Crystal record: PtCu2Al (P2/m)

This crystal was derived from NiCu2Al (P2/m; itself made from Al by substitution) by replacing Ni by Pt.

How was it computed?
GPAW relaxed the cell in PBE, with GPAW's PBE PAW data sets, plane waves to 650 eV, Gaussian smearing of 0.1 eV. A copy was also relaxed with revTPSS (VASP) and PBEsol (VASP).

Computing times, on virtual CPUs of a shared server
Method | k-points | One run
PBE (GPAW) | 9×13×9 | 1.9 min on 4 CPUs
PBEsol (VASP) | 9×13×9 | not given
revTPSS (VASP) | 9×13×9 | not given
One run is the wall time to compute the 4-atom cell from scratch, at fixed geometry with those k-points, plus any analysis of its bands, orbitals and charges, which differs between methods.

The density of states is a broadened average over interpolated bands, and can be 20% or more from the value at the Fermi level itself. The Fermi velocity is from interpolated bands, which at times puts it 10 to 20% too low.

Where are the atoms?
data_PtCu2Al
_symmetry_space_group_name_H-M 'P2/m'
_symmetry_Int_Tables_number 10
_cell_length_a 4.402
_cell_length_b 2.813
_cell_length_c 4.605
_cell_angle_alpha 90
_cell_angle_beta 107.35
_cell_angle_gamma 90
loop_
_atom_site_label
_atom_site_fract_x
_atom_site_fract_y
_atom_site_fract_z
Al1 0 0.5 0.5
Pt1 0.5 0 0.5
Cu1 0 0 0
Cu2 0.5 0.5 0

What does the calculation predict?
Method | Formation energy (eV/atom) | Volume per atom (Å³) | Density of states at E_F (states/eV per atom) | Mean Fermi velocity (10⁵ m/s)
PBE | −0.410 | 13.61 | 0.35 | 6.5
revTPSS | −0.409 | 12.98 | 0.33 | 6.7
PBEsol | −0.423 | 13.04 | 0.33 | 6.6

It has no band gap in PBE. The machine-learned potential MACE-MPA-0 has no result, as it relaxes the parent to another structure.